Relaxed structures: TaSi

Films of TaSi with (001) faces were cut to different thicknesses. Each has the bulk's composition, and bare surfaces. The in-plane lattice was held at the bulk's, and all atoms relaxed.

TaSi (P213), relaxed in r2SCAN (VASP):
{"group": "P2_13", "cell": {"a": 5.019}, "sites": [["Si", "4a", 0.0968, 0.5968, 0.9032], ["Ta", "4a", 0.1106, 0.1106, 0.1106]]}

TaSi (P213), relaxed in PBEsol (Quantum ESPRESSO):
{"group": "P2_13", "cell": {"a": 4.993}, "sites": [["Si", "4a", 0.097, 0.597, 0.903], ["Ta", "4a", 0.1099, 0.1099, 0.1099]]}

TaSi (P213), relaxed in BEEF-vdW (VASP):
{"group": "P2_13", "cell": {"a": 5.034}, "sites": [["Si", "4a", 0.097, 0.597, 0.903], ["Ta", "4a", 0.1098, 0.1098, 0.1098]]}

The (001) surface of TaSi (P213), 5.0 Å film, relaxed in r2SCAN (VASP):
8
Lattice="5.0193 0 0 0 5.0193 0 0 0 16.5993" pbc="T T F"
Si 3.453 2.963 6.721
Ta 0.881 2.032 6.768
Si 0.485 4.579 7.449
Ta 3.079 0.465 7.59
Ta 1.941 2.975 9.01
Si 4.534 2.069 9.15
Ta 4.138 4.541 9.831
Si 1.566 0.453 9.879

The (001) surface of TaSi (P213), 5.0 Å film, relaxed in PBEsol (Quantum ESPRESSO):
8
Lattice="4.9935 0 0 0 4.9935 0 0 0 16.5993" pbc="T T F"
Si 3.429 2.953 6.713
Ta 0.872 2.013 6.764
Si 0.479 4.551 7.454
Ta 3.054 0.469 7.601
Ta 1.939 2.966 8.999
Si 4.514 2.054 9.145
Ta 4.122 4.51 9.835
Si 1.565 0.457 9.886

The (001) surface of TaSi (P213), 5.0 Å film, relaxed in BEEF-vdW (VASP):
8
Lattice="5.0345 0 0 0 5.0345 0 0 0 16.5993" pbc="T T F"
Ta 0.869 2.034 6.74
Si 3.449 2.971 6.681
Si 0.487 4.598 7.459
Ta 3.082 0.465 7.602
Ta 1.953 2.983 8.998
Si 4.547 2.08 9.14
Si 1.586 0.454 9.918
Ta 4.165 4.552 9.859

The (001) surface of TaSi (P213), 7.5 Å film, relaxed in r2SCAN (VASP):
12
Lattice="5.0193 0 0 0 5.0193 0 0 0 19.0999" pbc="T T F"
Ta 0.735 2.033 6.705
Si 3.291 3.03 6.676
Si 0.36 4.632 7.497
Ta 2.955 0.561 7.558
Ta 1.84 3.049 8.98
Si 4.406 2.015 9.123
Si 1.897 0.495 9.976
Ta 4.349 4.48 10.12
Ta 0.446 1.949 11.542
Si 2.869 2.897 11.603
Ta 3.244 0.477 12.395
Si 0.781 4.499 12.424

The (001) surface of TaSi (P213), 7.5 Å film, relaxed in PBEsol (Quantum ESPRESSO):
12
Lattice="4.9935 0 0 0 4.9935 0 0 0 19.0999" pbc="T T F"
Ta 0.734 2.019 6.715
Si 3.277 3.023 6.704
Si 0.358 4.603 7.509
Ta 2.933 0.557 7.566
Ta 1.831 3.033 8.989
Si 4.384 2.001 9.12
Si 1.887 0.495 9.98
Ta 4.327 4.457 10.111
Ta 0.436 1.94 11.534
Si 2.855 2.887 11.591
Ta 3.23 0.477 12.385
Si 0.781 4.467 12.396

The (001) surface of TaSi (P213), 7.5 Å film, relaxed in BEEF-vdW (VASP):
12
Lattice="5.0345 0 0 0 5.0345 0 0 0 19.0999" pbc="T T F"
Si 3.289 3.04 6.647
Ta 0.729 2.037 6.684
Si 0.368 4.646 7.5
Ta 2.965 0.559 7.555
Ta 1.854 3.054 8.98
Si 4.423 2.022 9.119
Si 1.906 0.495 9.981
Ta 4.371 4.498 10.12
Ta 0.448 1.958 11.545
Si 2.885 2.906 11.6
Ta 3.246 0.48 12.416
Si 0.772 4.512 12.453

The (001) surface of TaSi (P213), 10.0 Å film, relaxed in r2SCAN (VASP):
16
Lattice="5.0193 0 0 0 5.0193 0 0 0 21.6004" pbc="T T F"
Ta 0.841 2.022 6.722
Si 3.379 2.978 6.66
Si 0.46 4.615 7.492
Ta 3.057 0.517 7.576
Ta 1.914 3.037 9
Si 4.492 1.992 9.11
Si 1.995 0.46 10.012
Ta 4.457 4.458 10.078
Ta 0.562 1.948 11.522
Si 3.024 2.97 11.588
Si 0.527 4.501 12.49
Ta 3.105 0.527 12.601
Ta 1.962 3.026 14.024
Si 4.559 2.105 14.109
Si 1.64 0.468 14.941
Ta 4.179 4.531 14.879

The (001) surface of TaSi (P213), 10.0 Å film, relaxed in PBEsol (Quantum ESPRESSO):
16
Lattice="4.9935 0 0 0 4.9935 0 0 0 21.6004" pbc="T T F"
Ta 0.836 2.007 6.737
Si 3.365 2.974 6.698
Si 0.453 4.583 7.506
Ta 3.03 0.514 7.59
Ta 1.904 3.02 9.013
Si 4.469 1.978 9.116
Si 1.986 0.459 10.022
Ta 4.437 4.438 10.077
Ta 0.556 1.942 11.523
Si 3.007 2.955 11.578
Si 0.524 4.475 12.484
Ta 3.089 0.524 12.587
Ta 1.963 3.011 14.011
Si 4.541 2.087 14.094
Si 1.629 0.477 14.903
Ta 4.158 4.503 14.864

The (001) surface of TaSi (P213), 10.0 Å film, relaxed in BEEF-vdW (VASP):
16
Lattice="5.0345 0 0 0 5.0345 0 0 0 21.6004" pbc="T T F"
Si 3.376 2.99 6.629
Ta 0.831 2.026 6.696
Si 0.46 4.629 7.49
Ta 3.06 0.515 7.565
Ta 1.924 3.043 8.994
Si 4.503 1.998 9.102
Si 2.004 0.461 10.013
Ta 4.475 4.475 10.076
Ta 0.56 1.958 11.525
Si 3.03 2.978 11.588
Si 0.531 4.516 12.499
Ta 3.11 0.525 12.606
Ta 1.975 3.033 14.036
Si 4.574 2.112 14.111
Ta 4.203 4.544 14.904
Si 1.658 0.472 14.971
